Relaxed structures: AlSb

In AlSb, every Al atom was replaced by B, Sc or In. Each began in the structure of AlSb, and the atoms and the lattice relaxed within its symmetry.

AlSb (P63mc), relaxed in TM (VASP):
{"group": "P6_3mc", "cell": {"a": 4.33, "c": 7.138}, "sites": [["Al", "2b", "1/3", "2/3", 0.4943], ["Sb", "2b", "1/3", "2/3", 0.1207]]}

BSb (P63mc), relaxed in r2SCAN (our DFT code):
{"group": "P6_3mc", "cell": {"a": 3.694, "c": 6.101}, "sites": [["B", "2b", "1/3", "2/3", 0.4946], ["Sb", "2b", "1/3", "2/3", 0.1204]]}

BSb (P63mc), relaxed in LDA (GPAW):
{"group": "P6_3mc", "cell": {"a": 3.64, "c": 6.009}, "sites": [["B", "2b", "1/3", "2/3", 0.4946], ["Sb", "2b", "1/3", "2/3", 0.1204]]}

BSb (P63mc), relaxed in TM (VASP):
{"group": "P6_3mc", "cell": {"a": 3.668, "c": 6.056}, "sites": [["B", "2b", "1/3", "2/3", 0.4945], ["Sb", "2b", "1/3", "2/3", 0.1205]]}

ScSb (P63/mmc), relaxed in TM (VASP):
{"group": "P6_3/mmc", "cell": {"a": 4.968, "c": 5.759}, "sites": [["Sb", "2d", "1/3", "2/3", 0.75], ["Sc", "2c", "1/3", "2/3", 0.25]]}

InSb (P63mc), relaxed in TM (VASP):
{"group": "P6_3mc", "cell": {"a": 4.585, "c": 7.556}, "sites": [["In", "2b", "1/3", "2/3", 0.4943], ["Sb", "2b", "1/3", "2/3", 0.1207]]}
